Relaxed structures: CoNi2Zn

One point defect at a time was put into CoNi2Zn: Co vacancy; Ni vacancy; Zn-on-Ni antisite. The perfect cell has 32 atoms. Its lattice was held, and the atoms relaxed.

CoNi2Zn (I4/mmm), spin-polarized, relaxed in PBEsol:
{"group": "I4/mmm", "cell": {"a": 3.545, "c": 6.946}, "sites": [["Co", "2a", 0, 0, 0], ["Ni", "4d", 0, 0.5, 0.25], ["Zn", "2b", 0, 0, 0.5]]}

A neutral Co vacancy in CoNi2Zn (I4/mmm), 32-atom cell, spin-polarized, relaxed in PBEsol:
{"group": "I4/mmm", "cell": {"a": 7.09, "c": 13.893}, "sites": [["Co", "2b", 0, 0, 0.5], ["Co", "4c", 0, 0.5, 0], ["Co", "8f", 0.25, 0.25, 0.25], ["Ni", "16n", 0, 0.2501, 0.3766], ["Ni", "16n", 0, 0.2517, 0.1268], ["Zn", "4d", 0, 0.5, 0.25], ["Zn", "4e", 0, 0, 0.2506], ["Zn", "8h", 0.2415, 0.2415, 0]]}

A neutral Ni vacancy in CoNi2Zn (I4/mmm), 32-atom cell, spin-polarized, relaxed in PBEsol:
{"group": "I-4m2", "cell": {"a": 7.09, "c": 13.893}, "sites": [["Co", "8i", 0, 0.2518, 0.6234], ["Co", "8i", 0, 0.2528, 0.1253], ["Ni", "2a", 0, 0, 0], ["Ni", "2c", 0, 0.5, 0.25], ["Ni", "2d", 0, 0.5, 0.75], ["Ni", "4e", 0, 0, 0.2513], ["Ni", "4f", 0, 0.5, 0.0001], ["Ni", "8g", 0.2488, 0.2488, 0], ["Ni", "8h", 0.249, 0.251, 0.25], ["Zn", "8i", 0, 0.2429, 0.3787], ["Zn", "8i", 0, 0.2481, 0.8743]]}

A neutral Zn-on-Ni antisite in CoNi2Zn (I4/mmm), 32-atom cell, spin-polarized, relaxed in PBEsol:
{"group": "I-4m2", "cell": {"a": 7.09, "c": 13.893}, "sites": [["Co", "8i", 0, 0.2468, 0.8763], ["Co", "8i", 0, 0.2513, 0.3753], ["Ni", "2a", 0, 0, 0], ["Ni", "2b", 0, 0, 0.5], ["Ni", "2c", 0, 0.5, 0.25], ["Ni", "4e", 0, 0, 0.2497], ["Ni", "4f", 0, 0.5, 0.5004], ["Ni", "8g", 0.2498, 0.2498, 0], ["Ni", "8h", 0.2486, 0.2514, 0.25], ["Zn", "2d", 0, 0.5, 0.75], ["Zn", "8i", 0, 0.2469, 0.6237], ["Zn", "8i", 0, 0.2507, 0.1248]]}
